Relaxed structures: Mg3ZnO4

A uniaxial stress strained Mg3ZnO4 along [111]. Positive strain is tensile. The atoms and the rest of the lattice relaxed, so that the only stress is the imposed one.

Mg3ZnO4 (Pm-3m), -1.5% uniaxial strain along [111], relaxed in PBE (VASP):
{"group": "R-3m", "cell": {"a": 6.06, "c": 7.29}, "sites": [["Mg", "9e", 0, 0.5, 0], ["O", "3b", 0, 0, 0.5], ["O", "9d", 0, 0.5, 0.5], ["Zn", "3a", 0, 0, 0]]}

Mg3ZnO4 (Pm-3m), -3% uniaxial strain along [111], relaxed in PBE (VASP):
{"group": "R-3m", "cell": {"a": 6.08, "c": 7.179}, "sites": [["Mg", "9e", 0, 0.5, 0], ["O", "3b", 0, 0, 0.5], ["O", "9d", 0, 0.5, 0.5], ["Zn", "3a", 0, 0, 0]]}

Mg3ZnO4 (Pm-3m), -4.5% uniaxial strain along [111], relaxed in PBE (VASP):
{"group": "R-3m", "cell": {"a": 6.101, "c": 7.068}, "sites": [["Mg", "9e", 0, 0.5, 0], ["O", "3b", 0, 0, 0.5], ["O", "9d", 0, 0.5, 0.5], ["Zn", "3a", 0, 0, 0]]}

Mg3ZnO4 (Pm-3m), -4.5% uniaxial strain along [111], other dimensions held, relaxed in PBE (VASP):
{"group": "R-3m", "cell": {"a": 6.043, "c": 7.068}, "sites": [["Mg", "9e", 0, 0.5, 0], ["O", "3b", 0, 0, 0.5], ["O", "9d", 0, 0.5, 0.5], ["Zn", "3a", 0, 0, 0]]}
